Lu2Cu2SrPbSe6 (Amm2)

Lu2Cu2SrPbSe6 was modelled from LuCuPbSe3 (Cmcm) by replacing 50% of the Pb by Sr in an ordered pattern.

How was it computed?
PBEsol: plane-wave DFT (our DFT code), gave the structure
HSE06: hybrid DFT (VASP), at the PBEsol geometry
PET-OMat-S: machine-learned potential, relaxed for itself

Computing times, on virtual CPUs of a shared AMD EPYC server
Method | k-points | One run
PBEsol (our DFT code) | 6×6×2 | 83 s on 1 CPU
r2SCAN (our DFT code) | 6×6×2 | 71 s on 1 CPU
MVS (VASP) | 6×6×2 | not given
HSE06 (VASP) | 4×4×1 | not given
HISS (our DFT code) | 5×5×2 | 1.9 min on 4 CPUs
PET-OMat-S | n/a | under 1 s on 1 CPU
One run is the wall time to compute the 12-atom cell from scratch, at fixed geometry with those k-points, plus any analysis of its bands, orbitals and charges, which differs between methods. Semilocal runs correct the energies, forces and stresses of HISS (our DFT code) for a coarse k-mesh, and a single run's time leaves them out.

Spin-orbit coupling is left out of the properties listed below, though the crystal holds Pb.

Where are the atoms?
data_Lu2Cu2SrPbSe6
_symmetry_space_group_name_H-M 'Amm2'
_symmetry_Int_Tables_number 38
_cell_length_a 10.278
_cell_length_b 3.977
_cell_length_c 13.329
_cell_angle_alpha 90
_cell_angle_beta 90
_cell_angle_gamma 90
loop_
_atom_site_label
_atom_site_fract_x
_atom_site_fract_y
_atom_site_fract_z
Cu1 0.5 0 0.5293
Cu2 0 0 0.4681
Se1 0.5 0 0.922
Se2 0 0 0.0785
Se3 0.1893 0 0.3594
Se4 0.3116 0 0.6387
Lu1 0.2495 0 0.0008
Sr1 0.5 0 0.2474
Pb1 0 0 0.757

Sr has 6 Se at 3.06 to 3.13 Å; Pb has 6 Se at 3.10 Å.

What does the calculation predict?
Property | Method and value
Band gap (eV) | PBEsol gives 1.23, HSE06 gives 2.15
Formation energy (eV/atom) | PBEsol gives −1.254, PET-OMat-S gives −1.260
Volume per atom (Å³) | PBEsol gives 22.70, PET-OMat-S gives 23.90
Bulk modulus (GPa) | PBEsol gives 56
Harmonic-mean electron mass (m_e) | PBEsol gives 0.578

In PBEsol the gap is nearly direct; the valence edge is mainly Se p and Cu d.

What is known of its stability?
At 0 K, PBEsol finds no imaginary vibration at the zone centre, though r2SCAN in our DFT code finds a vibration that is very soft or unstable.